Crystal record: LaPt2Si (R-3m)

LaPt2Si was derived from LaNi2Si (R-3m) by replacing Ni by Pt.

Method
Quantum ESPRESSO relaxed the cell in PBEsol, with GBRV 1.5 ultrasoft PBEsol pseudopotentials, cutoffs of 45 Ry for the orbitals and 360 Ry for the density, and Gaussian smearing of 0.1 eV. A copy was also relaxed with the machine-learned potential PET-OMat-S and PW91 (VASP).

Computing times, on virtual CPUs of a shared server
Method | k-points | One run
PBEsol (Quantum ESPRESSO) | 11×11×11 | 95 s on 8 CPUs
PW91 (VASP) | 11×11×11 | not given
SCAN (VASP) | 11×11×11 | not given
PET-OMat-S | n/a | under 1 s on 1 CPU
One run is the wall time to compute the 4-atom cell from scratch, at fixed geometry with those k-points, plus any analysis of its bands, orbitals and charges, which differs between methods.

The density of states is a broadened average over interpolated bands, and can be 20% or more from the value at the Fermi level itself. The Fermi velocity is from interpolated bands, which at times puts it 10 to 20% too low.

Structure
The crystal is trigonal, R-3m (No. 166, hexagonal axes), with a = 4.182 Å, c = 15.679 Å. Its sites are Si 3b (0, 0, 1/2); Pt 6c (0, 0, 0.2083); La 3a (0, 0, 0).

Stability
At 0 K, PET-OMat-S finds no imaginary vibration in a supercell of 32 atoms.

Properties
Formation energy (eV/atom): PBEsol gives −1.015, PET-OMat-S gives −1.028, PW91 gives −1.017
Volume per atom (Å³): PBEsol gives 19.79, PET-OMat-S gives 20.56, PW91 gives 20.67
Bulk modulus (GPa): PET-OMat-S gives 118
Density of states at E_F (states/eV per atom): PBEsol gives 0.45, PW91 gives 0.48
Mean Fermi velocity (10⁵ m/s): PBEsol gives 6.2, PW91 gives 6.0

It has no band gap in PBEsol.